Relaxed structures: ZnBi2TiO6

The crystal structure of ZnBi2TiO6 was changed from P4mm to P4/mmm or Amm2. The composition was held, and the atoms and the lattice relaxed within each structure's symmetry.

ZnBi2TiO6 (P4mm), unstable to distortion according to a learned potential, relaxed in PBE (Quantum ESPRESSO):
{"group": "P4mm", "cell": {"a": 5.301, "c": 4.986}, "sites": [["Bi", "2c", 0, 0.5, 0.0001], ["O", "1a", 0, 0, 0.8288], ["O", "1b", 0.5, 0.5, 0.7703], ["O", "4d", 0.2574, 0.2574, 0.273], ["Ti", "1b", 0.5, 0.5, 0.4139], ["Zn", "1a", 0, 0, 0.448]]}

ZnBi2TiO6 (P4/mmm), unstable to distortion according to a learned potential, relaxed in PBE (Quantum ESPRESSO):
{"group": "P4/mmm", "cell": {"a": 3.917, "c": 8.059}, "sites": [["Bi", "2g", 0, 0, 0.2219], ["O", "2e", 0, 0.5, 0.5], ["O", "2f", 0, 0.5, 0], ["O", "2h", 0.5, 0.5, 0.259], ["Ti", "1d", 0.5, 0.5, 0.5], ["Zn", "1c", 0.5, 0.5, 0]]}

ZnBi2TiO6 (Amm2), unstable to distortion according to a learned potential, relaxed in PBE (Quantum ESPRESSO):
{"group": "Amm2", "cell": {"a": 7.241, "b": 6.141, "c": 6.995}, "sites": [["Bi", "4c", 0.263, 0, 0.8873], ["O", "4c", 0.239, 0, 0.5798], ["O", "4d", 0, 0.2391, 0.3185], ["O", "4e", 0.5, 0.2231, 0.8292], ["Ti", "2a", 0, 0, 0.4676], ["Zn", "2b", 0.5, 0, 0.4658]]}
